Relaxed structures: Ca3Pt4Ga4

One point defect at a time was put into Ca3Pt4Ga4: Ca vacancy (site 1 of 2); Ca vacancy (site 2 of 2). The perfect cell has 33 atoms. Its lattice was held, and the atoms relaxed.

A neutral Ca vacancy (site 1 of 2) in Ca3Pt4Ga4 (I-42m), 33-atom cell, relaxed in r2SCAN:
{"group": "I-42m", "cell": {"a": 7.699, "c": 23.097}, "sites": [["Ca", "4c", 0, 0.5, 0], ["Ca", "4e", 0, 0, 0.3325], ["Ca", "8h", 0, 0.5, 0.1647], ["Ga", "8i", 0.1731, 0.1731, 0.9039], ["Ga", "8i", 0.186, 0.186, 0.5617], ["Ga", "8i", 0.1866, 0.1866, 0.2294], ["Pt", "8i", 0.1364, 0.1364, 0.4539], ["Pt", "8i", 0.1369, 0.1369, 0.7895], ["Pt", "8i", 0.1403, 0.1403, 0.1235]]}

A neutral Ca vacancy (site 1 of 2) in Ca3Pt4Ga4 (I-42m), 33-atom cell, relaxed in PBEsol:
{"group": "I-42m", "cell": {"a": 7.667, "c": 23.0}, "sites": [["Ca", "4c", 0, 0.5, 0], ["Ca", "4e", 0, 0, 0.3326], ["Ca", "8h", 0, 0.5, 0.1646], ["Ga", "8i", 0.174, 0.174, 0.9045], ["Ga", "8i", 0.1874, 0.1874, 0.562], ["Ga", "8i", 0.1876, 0.1876, 0.23], ["Pt", "8i", 0.1348, 0.1348, 0.4543], ["Pt", "8i", 0.1356, 0.1356, 0.7902], ["Pt", "8i", 0.1388, 0.1388, 0.124]]}

A neutral Ca vacancy (site 2 of 2) in Ca3Pt4Ga4 (I-42m), 33-atom cell, relaxed in r2SCAN:
{"group": "I222", "cell": {"a": 7.699, "b": 7.699, "c": 23.097}, "sites": [["Ca", "2c", 0, 0, 0.5], ["Ca", "2d", 0, 0.5, 0], ["Ca", "4i", 0, 0, 0.1659], ["Ca", "4j", 0, 0.5, 0.1747], ["Ca", "4j", 0, 0.5, 0.3502], ["Ga", "8k", 0.1802, 0.1939, 0.2719], ["Ga", "8k", 0.1934, 0.1785, 0.6043], ["Ga", "8k", 0.2071, 0.1756, 0.9427], ["Pt", "8k", 0.1251, 0.1404, 0.0474], ["Pt", "8k", 0.136, 0.1383, 0.3791], ["Pt", "8k", 0.1374, 0.1352, 0.7118]]}

A neutral Ca vacancy (site 2 of 2) in Ca3Pt4Ga4 (I-42m), 33-atom cell, relaxed in PBEsol:
{"group": "I222", "cell": {"a": 7.667, "b": 7.667, "c": 23.0}, "sites": [["Ca", "2c", 0, 0, 0.5], ["Ca", "2d", 0, 0.5, 0], ["Ca", "4i", 0, 0, 0.1657], ["Ca", "4j", 0, 0.5, 0.173], ["Ca", "4j", 0, 0.5, 0.3471], ["Ga", "8k", 0.1819, 0.1942, 0.2713], ["Ga", "8k", 0.1933, 0.1807, 0.6038], ["Ga", "8k", 0.2106, 0.1756, 0.9426], ["Pt", "8k", 0.1228, 0.1395, 0.047], ["Pt", "8k", 0.1343, 0.1373, 0.3786], ["Pt", "8k", 0.1363, 0.1331, 0.7113]]}
